Relaxed structures: BaZrO3

One point defect at a time was put into strained BaZrO3: Zr vacancy; Ba-on-Zr antisite; Ba vacancy. The perfect cell has 30 atoms. Its lattice was held, and the atoms relaxed.

A neutral Zr vacancy in BaZrO3 (Cmmm), under +0.8% of biaxial strain in the (110) plane, 30-atom cell, spin-polarized, relaxed in PBE (Quantum ESPRESSO):
{"group": "C2/m", "cell": {"a": 12.055, "b": 8.524, "c": 9.426, "beta": 108.65}, "sites": [["Ba", "4f", 0.25, 0.25, 0.5], ["Ba", "8j", 0.0792, 0.2332, 0.8126], ["O", "2a", 0, 0, 0], ["O", "2b", 0, 0.5, 0], ["O", "4h", 0, 0.2649, 0.5], ["O", "4i", 0.0725, 0, 0.3022], ["O", "4i", 0.0752, 0.5, 0.326], ["O", "4i", 0.1704, 0.5, 0.6627], ["O", "4i", 0.1854, 0, 0.6647], ["O", "4i", 0.2443, 0, 0.9901], ["O", "8j", 0.1678, 0.2496, 0.1638], ["Zr", "2d", 0, 0.5, 0.5], ["Zr", "4i", 0.1622, 0.5, 0.1643], ["Zr", "4i", 0.1726, 0, 0.1631]]}

A neutral Ba-on-Zr antisite in BaZrO3 (Cmmm), under +0.8% of biaxial strain in the (110) plane, 30-atom cell, relaxed in PBE (Quantum ESPRESSO):
30
Lattice="-4.262 6.0274 0 -4.262 -6.0274 0 0 3.0137 8.9317" pbc="T T T"
Zr -2.169 -2.999 0.023
Zr -6.415 -2.813 0.04
O -4.251 2.949 0.006
O -4.326 -2.974 0.128
O -2.134 1.075 0.153
O -6.504 1.308 1.409
O -2.071 -1.861 1.629
O -6.482 -1.769 1.734
Ba -2.076 0.412 2.599
O -4.418 -0.18 2.902
Ba -4.105 -2.732 3.057
Zr -6.398 0.09 3.066
Ba -4.404 3.238 3.1
O -4.107 5.821 3.27
O -6.299 1.625 4.445
O -2.222 -1.467 4.615
O -2.337 1.673 4.623
O -6.29 -1.314 4.837
Ba -4.171 0.074 5.886
Zr -6.404 3.101 5.935
Ba -4.349 6.057 5.918
O -4.266 -3.12 6.045
Zr -2.136 3.024 5.974
O -4.289 3.155 6.113
O -6.39 1.5 7.483
O -2.176 1.518 7.533
O -6.495 4.472 7.514
O -2.046 4.481 7.651
Ba -8.363 2.967 8.817
Ba -4.487 3.022 8.879

A neutral Ba vacancy in BaZrO3 (Cmmm), under +0.8% of biaxial strain in the (110) plane, 30-atom cell, spin-polarized, relaxed in PBE (Quantum ESPRESSO):
{"group": "C2/m", "cell": {"a": 12.055, "b": 8.524, "c": 9.426, "beta": 108.65}, "sites": [["Ba", "2b", 0, 0.5, 0], ["Ba", "4i", 0.1666, 0, 0.6697], ["Ba", "4i", 0.1669, 0.5, 0.6661], ["O", "4f", 0.25, 0.25, 0.5], ["O", "4h", 0, 0.2553, 0.5], ["O", "4i", 0.0853, 0.5, 0.3358], ["O", "4i", 0.0853, 0, 0.347], ["O", "4i", 0.2447, 0.5, 0.0006], ["O", "8j", 0.086, 0.26, 0.8273], ["O", "8j", 0.1715, 0.2598, 0.1717], ["Zr", "4e", 0.25, 0.25, 0], ["Zr", "8j", 0.0819, 0.2462, 0.3278]]}
